Relaxed structures: HfMoN2

One point defect at a time was put into HfMoN2: N vacancy (next to 3 Hf and 2 Mo); Mo vacancy. The perfect cell has 32 atoms. Its lattice was held, and the atoms relaxed.

A neutral N vacancy (next to 3 Hf and 2 Mo) in HfMoN2 (P-6m2), 32-atom cell, relaxed in r2SCAN (VASP):
{"group": "P-6m2", "cell": {"a": 7.237, "c": 8.863}, "sites": [["Hf", "1c", "1/3", "2/3", 0], ["Hf", "1d", "1/3", "2/3", 0.5], ["Hf", "3j", 0.3526, 0.1763, 0], ["Hf", "3k", 0.3342, 0.1671, 0.5], ["Mo", "2i", "2/3", "1/3", 0.2488], ["Mo", "6n", 0.1689, 0.3378, 0.248], ["N", "1f", "2/3", "1/3", 0.5], ["N", "2h", "1/3", "2/3", 0.2491], ["N", "3j", 0.1612, 0.3224, 0], ["N", "3k", 0.166, 0.3319, 0.5], ["N", "6n", 0.3331, 0.1665, 0.2496]]}
